Relaxed structures: NaBiS2

One point defect at a time was put into NaBiS2: Na-on-Bi antisite; S interstitial. The perfect cell has 28 atoms. Its lattice was held, and the atoms relaxed.

A neutral Na-on-Bi antisite in NaBiS2 (R-3m), 28-atom cell, spin-polarized, relaxed in PBEsol (VASP):
{"group": "R-3", "cell": {"a": 10.618, "c": 20.162}, "sites": [["Bi", "18f", 0.0529, 0.8093, 0.6676], ["Na", "3a", 0, 0, 0], ["Na", "3b", 0, 0, 0.5], ["Na", "18f", 0.0466, 0.8124, 0.1662], ["S", "6c", 0, 0, 0.2534], ["S", "18f", 0.0413, 0.8042, 0.4131], ["S", "18f", 0.0502, 0.8006, 0.9213]]}

A neutral S interstitial in NaBiS2 (R-3m), 28-atom cell, relaxed in PBEsol (VASP):
29
Lattice="-2.0066 5.7926 -6.7208 -6.0198 1.1585 6.7208 4.0132 4.6341 6.7208" pbc="T T T"
S -1.935 5.807 -1.5
Bi -7.94 6.981 0.107
Bi 0.075 7.021 0.063
Bi -1.94 3.532 0.153
Bi -3.967 6.825 0.162
S -1.938 8.23 1.575
S 0.056 4.857 1.707
S -5.874 8.108 1.715
S 2.057 8.149 1.7
S -1.839 1.231 1.752
S -4.023 4.568 1.807
Na -4.183 2.135 3.235
Na -2.064 6.154 3.304
Na 0.302 2.106 3.388
Na 2.07 5.87 3.432
Na -3.93 9.293 3.421
Na 0.083 9.343 3.437
Na -5.979 5.785 3.48
S -1.075 4.039 4.504
S -2.709 3.037 5.189
S -6.061 3.521 5.249
S 2.198 3.613 5.172
S -3.949 6.958 5.187
S 0.139 7.121 5.238
S -1.951 10.376 5.23
Bi 0.212 4.773 6.746
Bi -1.964 8.118 6.824
Bi -4.098 4.715 6.861
S -1.982 5.718 8.314
